Relaxed structures: SnSSe

Sheets with different numbers of (001) layers were taken from layered SnSSe, stacked as in the bulk. Indices refer to the conventional cell of the ordered crystal (Cm). On the hexagonal axes of the simpler crystal in which S and Se aren't told apart, (001) is of the type {0001}. Each sheet stands free in vacuum, and its atoms and in-plane lattice relaxed.

SnSSe (Cm), relaxed in r2SCAN+D3(BJ) (VASP):
{"group": "Cm", "cell": {"a": 19.415, "b": 3.745, "c": 6.108, "beta": 90.63}, "sites": [["S", "2a", 0.0548, 0.5, 0.2356], ["S", "2a", 0.2768, 0.5, 0.7708], ["S", "2a", 0.3912, 0.5, 0.2381], ["Se", "2a", 0.1118, 0, 0.7419], ["Se", "2a", 0.2234, 0, 0.2681], ["Se", "2a", 0.4421, 0, 0.7374], ["Sn", "2a", 0.1669, 0.5, 0.005], ["Sn", "2a", 0.3336, 0, 0.0035], ["Sn", "2a", 0.4994, 0.5, 0.9994]]}

SnSSe (Cm), relaxed in PBE+D3(BJ) (GPAW):
{"group": "Cm", "cell": {"a": 19.444, "b": 3.752, "c": 5.914, "beta": 90.49}, "sites": [["S", "2a", 0.0548, 0.5, 0.2468], ["S", "2a", 0.2771, 0.5, 0.7598], ["S", "2a", 0.3907, 0.5, 0.2487], ["Se", "2a", 0.1116, 0, 0.7308], ["Se", "2a", 0.2233, 0, 0.279], ["Se", "2a", 0.4425, 0, 0.7267], ["Sn", "2a", 0.167, 0.5, 0.0045], ["Sn", "2a", 0.3337, 0, 0.0028], ["Sn", "2a", 0.4993, 0.5, 0.0009]]}

A sheet of SnSSe (Cm), 1 layer, relaxed in r2SCAN+D3(BJ) (VASP):
9
Lattice="9.8753 0.0006 0 -0.7088 3.6733 0 0 0 16.2735" pbc="T T F"
Se 2.158 0.417 6.531
Se 8.424 1.626 6.505
S 4.928 2.856 6.734
Sn 9.161 3.673 8.098
Sn 6.35 1.225 8.158
Sn 2.821 2.449 8.155
S 0.67 2.034 9.547
S 7.094 3.274 9.576
Se 4.225 0.815 9.774

A sheet of SnSSe (Cm), 1 layer, relaxed in PBE+D3(BJ) (GPAW):
9
Lattice="9.8743 0.0002 0 -0.7089 3.6737 0 0 0 16.2735" pbc="T T F"
Se 2.158 0.416 6.51
Se 8.423 1.625 6.485
S 4.928 2.856 6.715
Sn 9.161 3.673 8.098
Sn 6.349 1.225 8.158
Sn 2.82 2.449 8.155
S 0.671 2.035 9.567
S 7.093 3.274 9.595
Se 4.224 0.815 9.794

A sheet of SnSSe (Cm), 2 layers, relaxed in r2SCAN+D3(BJ) (VASP):
18
Lattice="9.879 0.0005 0 -0.7091 3.6749 0 0 0 22.1996" pbc="T T F"
Se 2.169 0.418 6.432
Se 8.444 1.629 6.397
S 4.938 2.859 6.616
Sn 0.004 0.001 7.995
Sn 6.362 1.228 8.037
Sn 2.837 2.453 8.051
S 0.679 2.037 9.445
S 7.099 3.276 9.461
Se 4.248 0.82 9.661
Se 8.369 1.615 12.546
Se 2.089 0.403 12.567
S 4.875 2.847 12.766
Sn 9.1 3.662 14.14
Sn 6.295 1.215 14.193
Sn 2.759 2.438 14.184
S 0.612 2.024 15.584
S 7.031 3.263 15.616
Se 4.164 0.804 15.8

A sheet of SnSSe (Cm), 2 layers, relaxed in PBE+D3(BJ) (GPAW):
18
Lattice="9.8853 0.0001 0 -0.7097 3.678 0 0 0 22.1996" pbc="T T F"
Se 2.167 0.418 6.515
Se 8.452 1.631 6.475
S 4.934 2.86 6.688
Sn 0.001 0 8.097
Sn 6.363 1.228 8.124
Sn 2.837 2.455 8.153
S 0.675 2.038 9.565
S 7.095 3.277 9.57
Se 4.255 0.821 9.778
Se 2.086 0.403 12.447
Se 8.379 1.617 12.436
S 4.886 2.85 12.65
Sn 6.303 1.216 14.098
Sn 2.763 2.441 14.078
Sn 9.107 3.665 14.051
S 0.621 2.027 15.508
S 7.036 3.265 15.542
Se 4.166 0.804 15.716
